Relaxed structures: CaNiSi2

The outermost plane of Ca on both faces of a (11-20) film of CaNiSi2 was replaced by Sr, Ba or La. The film has 32 atoms in its cell. They relaxed, at the in-plane lattice that an earlier step gave it.

A (11-20) film of CaNiSi2, about 8 Å thick (on the ordered crystal's own axes), relaxed in PBEsol:
32
Lattice="10.4955 0 0 0 6.6656 0 0 0 18.7724" pbc="T T F"
Si 0.485 1.109 6.396
Si 4.763 1.109 6.396
Ca 7.872 1.151 6.416
Ca 2.624 5.515 6.416
Si 5.732 5.556 6.396
Si 10.011 5.556 6.396
Ni 0 3.333 6.587
Ni 5.248 3.333 6.587
Ca 2.624 2.151 8.318
Ca 7.872 4.514 8.318
Si 5.898 2.196 8.42
Si 9.845 2.196 8.42
Si 0.651 4.469 8.42
Si 4.597 4.469 8.42
Ni 0 0 8.454
Ni 5.248 0 8.454
Ni 0 3.333 10.318
Ni 5.248 3.333 10.318
Si 0.651 1.137 10.352
Si 4.597 1.137 10.352
Si 5.898 5.529 10.352
Si 9.845 5.529 10.352
Ca 7.872 1.181 10.454
Ca 2.624 5.484 10.454
Ni 0 0 12.185
Ni 5.248 0 12.185
Ca 2.624 2.182 12.356
Si 5.732 2.223 12.376
Si 10.011 2.223 12.376
Si 0.485 4.442 12.376
Si 4.763 4.442 12.376
Ca 7.872 4.484 12.356

A (11-20) film of CaNiSi2, about 8 Å thick (on the ordered crystal's own axes), relaxed in r2SCAN:
32
Lattice="10.4955 0 0 0 6.6656 0 0 0 18.7724" pbc="T T F"
Si 0.47 1.107 6.381
Si 4.778 1.107 6.381
Ca 7.872 1.172 6.363
Ca 2.624 5.494 6.363
Si 5.718 5.559 6.381
Si 10.026 5.559 6.381
Ni 0 3.333 6.577
Ni 5.248 3.333 6.577
Ca 2.624 2.148 8.31
Ca 7.872 4.518 8.31
Ni 0 0 8.449
Ni 5.248 0 8.449
Si 5.879 2.196 8.414
Si 9.864 2.196 8.414
Si 0.631 4.469 8.414
Si 4.616 4.469 8.414
Ni 0 3.333 10.323
Ni 5.248 3.333 10.323
Si 0.631 1.136 10.358
Si 4.616 1.136 10.358
Si 5.879 5.529 10.358
Si 9.864 5.529 10.358
Ca 7.872 1.185 10.462
Ca 2.624 5.481 10.462
Ni 0 0 12.196
Ni 5.248 0 12.196
Ca 2.624 2.161 12.41
Si 5.718 2.226 12.391
Si 10.026 2.226 12.391
Si 0.47 4.44 12.391
Si 4.778 4.44 12.391
Ca 7.872 4.505 12.41

A (11-20) film of CaNiSi2, about 8 Å thick (on the ordered crystal's own axes), with Sr for the outermost Ca, relaxed in PBEsol:
32
Lattice="10.4955 0 0 0 6.6656 0 0 0 18.9787" pbc="T T F"
Sr 7.872 1.298 6.241
Sr 2.624 5.368 6.241
Si 0.518 1.114 6.515
Si 4.73 1.114 6.515
Si 5.766 5.552 6.515
Si 9.977 5.552 6.515
Ni 0 3.333 6.686
Ni 5.248 3.333 6.686
Ca 2.624 2.128 8.454
Si 5.895 2.198 8.519
Si 9.849 2.198 8.519
Si 0.647 4.468 8.519
Si 4.601 4.468 8.519
Ca 7.872 4.537 8.454
Ni 0 0 8.553
Ni 5.248 0 8.553
Ni 0 3.333 10.426
Ni 5.248 3.333 10.426
Si 0.647 1.135 10.459
Si 4.601 1.135 10.459
Ca 7.872 1.205 10.524
Ca 2.624 5.461 10.524
Si 5.895 5.531 10.459
Si 9.849 5.531 10.459
Ni 0 0 12.293
Ni 5.248 0 12.293
Si 5.766 2.219 12.464
Si 9.977 2.219 12.464
Si 0.518 4.446 12.464
Si 4.73 4.446 12.464
Sr 2.624 2.035 12.737
Sr 7.872 4.63 12.737

A (11-20) film of CaNiSi2, about 8 Å thick (on the ordered crystal's own axes), with Sr for the outermost Ca, relaxed in r2SCAN:
32
Lattice="10.4955 0 0 0 6.6656 0 0 0 18.9787" pbc="T T F"
Sr 7.872 1.326 6.166
Sr 2.624 5.34 6.166
Si 0.506 1.112 6.502
Si 4.742 1.112 6.502
Si 5.754 5.554 6.502
Si 9.99 5.554 6.502
Ni 0 3.333 6.674
Ni 5.248 3.333 6.674
Ni 0 0 8.549
Ni 5.248 0 8.549
Ca 2.624 2.124 8.45
Si 5.874 2.198 8.511
Si 9.869 2.198 8.511
Si 0.626 4.468 8.511
Si 4.621 4.468 8.511
Ca 7.872 4.541 8.45
Ni 0 3.333 10.429
Ni 5.248 3.333 10.429
Si 0.626 1.135 10.467
Si 4.621 1.135 10.467
Ca 7.872 1.208 10.528
Ca 2.624 5.457 10.528
Si 5.874 5.531 10.467
Si 9.869 5.531 10.467
Ni 0 0 12.304
Ni 5.248 0 12.304
Si 5.754 2.221 12.476
Si 9.99 2.221 12.476
Si 0.506 4.445 12.476
Si 4.742 4.445 12.476
Sr 2.624 2.007 12.813
Sr 7.872 4.658 12.813

A (11-20) film of CaNiSi2, about 8 Å thick (on the ordered crystal's own axes), with Ba for the outermost Ca, relaxed in PBEsol:
32
Lattice="10.4955 0 0 0 6.6656 0 0 0 18.9787" pbc="T T F"
Ba 7.872 1.411 5.996
Ba 2.624 5.255 5.996
Si 0.561 1.113 6.544
Si 4.687 1.113 6.544
Si 5.808 5.553 6.544
Si 9.935 5.553 6.544
Ni 0 3.333 6.689
Ni 5.248 3.333 6.689
Ca 2.624 2.139 8.491
Si 5.894 2.195 8.514
Si 9.849 2.195 8.514
Si 0.646 4.471 8.514
Si 4.602 4.471 8.514
Ca 7.872 4.527 8.491
Ni 0 0 8.552
Ni 5.248 0 8.552
Ni 0 3.333 10.426
Ni 5.248 3.333 10.426
Si 0.646 1.138 10.464
Si 4.602 1.138 10.464
Ca 7.872 1.194 10.487
Ca 2.624 5.471 10.487
Si 5.894 5.528 10.464
Si 9.849 5.528 10.464
Ni 0 0 12.29
Ni 5.248 0 12.29
Si 5.808 2.22 12.435
Si 9.935 2.22 12.435
Si 0.561 4.445 12.435
Si 4.687 4.445 12.435
Ba 2.624 1.922 12.982
Ba 7.872 4.743 12.982

A (11-20) film of CaNiSi2, about 8 Å thick (on the ordered crystal's own axes), with Ba for the outermost Ca, relaxed in r2SCAN:
32
Lattice="10.4955 0 0 0 6.6656 0 0 0 18.9787" pbc="T T F"
Ba 7.872 1.459 5.875
Ba 2.624 5.207 5.875
Si 0.543 1.109 6.528
Si 4.704 1.109 6.528
Si 5.791 5.557 6.528
Si 9.952 5.557 6.528
Ni 0 3.333 6.672
Ni 5.248 3.333 6.672
Ca 2.624 2.128 8.485
Si 5.872 2.196 8.503
Si 9.871 2.196 8.503
Si 0.624 4.47 8.503
Si 4.623 4.47 8.503
Ca 7.872 4.538 8.485
Ni 0 0 8.552
Ni 5.248 0 8.552
Ni 0 3.333 10.427
Ni 5.248 3.333 10.427
Si 0.624 1.137 10.476
Si 4.623 1.137 10.476
Ca 7.872 1.205 10.494
Ca 2.624 5.461 10.494
Si 5.872 5.528 10.476
Si 9.871 5.528 10.476
Ni 0 0 12.307
Ni 5.248 0 12.307
Si 5.791 2.224 12.45
Si 9.952 2.224 12.45
Si 0.543 4.441 12.45
Si 4.704 4.441 12.45
Ba 2.624 1.874 13.104
Ba 7.872 4.792 13.104

A (11-20) film of CaNiSi2, about 8 Å thick (on the ordered crystal's own axes), with La for the outermost Ca, relaxed in PBEsol:
32
Lattice="10.4955 0 0 0 6.6656 0 0 0 18.9787" pbc="T T F"
Si 0.553 1.105 6.515
Si 4.694 1.105 6.515
La 7.872 1.201 6.498
La 2.624 5.465 6.498
Si 5.801 5.56 6.515
Si 9.942 5.56 6.515
Ni 0 3.333 6.694
Ni 5.248 3.333 6.694
Ni 0 0 8.546
Ni 5.248 0 8.546
Ca 2.624 2.171 8.469
Si 5.899 2.195 8.529
Si 9.844 2.195 8.529
Si 0.651 4.47 8.529
Si 4.597 4.47 8.529
Ca 7.872 4.495 8.469
Ni 0 3.333 10.433
Ni 5.248 3.333 10.433
Si 0.651 1.137 10.45
Si 4.597 1.137 10.45
Ca 7.872 1.162 10.51
Ca 2.624 5.503 10.51
Si 5.899 5.528 10.45
Si 9.844 5.528 10.45
Ni 0 0 12.285
Ni 5.248 0 12.285
La 2.624 2.132 12.481
Si 5.801 2.227 12.464
Si 9.942 2.227 12.464
Si 0.553 4.438 12.464
Si 4.694 4.438 12.464
La 7.872 4.534 12.481

A (11-20) film of CaNiSi2, about 8 Å thick (on the ordered crystal's own axes), with La for the outermost Ca, relaxed in r2SCAN:
32
Lattice="10.4955 0 0 0 6.6656 0 0 0 18.9787" pbc="T T F"
La 7.872 1.226 6.441
La 2.624 5.439 6.441
Si 0.549 1.104 6.501
Si 4.699 1.104 6.501
Si 5.797 5.562 6.501
Si 9.947 5.562 6.501
Ni 0 3.333 6.681
Ni 5.248 3.333 6.681
Ni 0 0 8.541
Ni 5.248 0 8.541
Ca 2.624 2.163 8.469
Si 5.877 2.195 8.52
Si 9.867 2.195 8.52
Si 0.629 4.471 8.52
Si 4.619 4.471 8.52
Ca 7.872 4.503 8.469
Ni 0 3.333 10.437
Ni 5.248 3.333 10.437
Si 0.629 1.138 10.459
Si 4.619 1.138 10.459
Ca 7.872 1.17 10.51
Ca 2.624 5.495 10.51
Si 5.877 5.527 10.459
Si 9.867 5.527 10.459
Ni 0 0 12.297
Ni 5.248 0 12.297
La 2.624 2.107 12.537
Si 5.797 2.229 12.478
Si 9.947 2.229 12.478
Si 0.549 4.437 12.478
Si 4.699 4.437 12.478
La 7.872 4.559 12.537
